CsTlTe (P3m1)

The starting structure is a calculated one from the Alexandria database (agm001266143).

Method
Structure relaxed by r2SCAN in our DFT code. Also run on that structure: the hybrid HSE06 (our DFT code) and RPA@r2SCAN (VASP). Relaxed separately: PBEsol (our DFT code).

Computing times, on virtual CPUs of a shared AMD EPYC server
Method | k-points | One run
r2SCAN (our DFT code) | 6×6×4 | 22 s on 1 CPU
PBEsol (our DFT code) | 6×6×4 | 16 s on 1 CPU
MS2 (GPAW) | 6×6×4 | not given
r2SCAN0 (VASP) | 4×4×3 | not given
HSE06 (our DFT code) | 4×4×3 | 34 s on 1 CPU
RPA@r2SCAN (VASP) | n/a | not given
One run is the wall time to compute the 3-atom cell from scratch, at fixed geometry with those k-points, plus any analysis of its bands, orbitals and charges, which differs between methods. The RPA's time for a cell covers about twenty starts of its program, on the primitive cell and several k-meshes, which count as one run.

Spin-orbit coupling is left out of the properties listed below, though the crystal holds Te and Tl. The RPA's numerical error is about 5 meV per atom in a crystal with a clear gap and 15 in one without, or at times three times that, so it doesn't resolve smaller differences.

Structure
The crystal is trigonal (P3m1). Its primitive cell in JSON:
{"lattice_angstrom": [[5.0953, 0.0, 0.0], [-2.5476, 4.4127, 0.0], [0.0, 0.0, 6.1649]], "species": ["Te", "Cs", "Tl"], "fractional": [[0.6667, 0.3333, 0.6266], [0.0, 0.0, 0.0111], [0.3333, 0.6667, 0.4136]]}

Stability
At 0 K, r2SCAN finds no imaginary vibration at the zone centre.

Properties
Band gap (eV): r2SCAN gives 1.87, HSE06 gives 2.16, PBEsol gives 1.56
Formation energy (eV/atom): r2SCAN gives −0.802, PBEsol gives −0.626, RPA@r2SCAN gives −0.753
Volume per atom (Å³): r2SCAN gives 46.20, PBEsol gives 43.73
Mean static permittivity: r2SCAN gives 10.6, PBEsol gives 11.1
Bulk modulus (GPa): PBEsol gives 15
Harmonic-mean electron mass (m_e): r2SCAN gives 0.857, PBEsol gives 0.888

In r2SCAN the gap is indirect; the valence edge is mainly Te p. r2SCAN0 typically makes a semiconductor's gap 0.7 eV too wide. The hybrid r2SCAN0 in the program VASP disagrees on the band gap, giving 2.95 eV. The cohesive energies that follow leave out zero-point motion and spin-orbit coupling. Auxiliary-field quantum Monte Carlo (AFQMC, in our DFT code with VASP) gives a cohesive energy of 2.58 ± 0.05 eV/atom at the r2SCAN geometry, while PBEsol gives 2.61, r2SCAN gives 2.48, Hartree-Fock gives 1.37 and the RPA on Hartree-Fock's orbitals gives 2.30.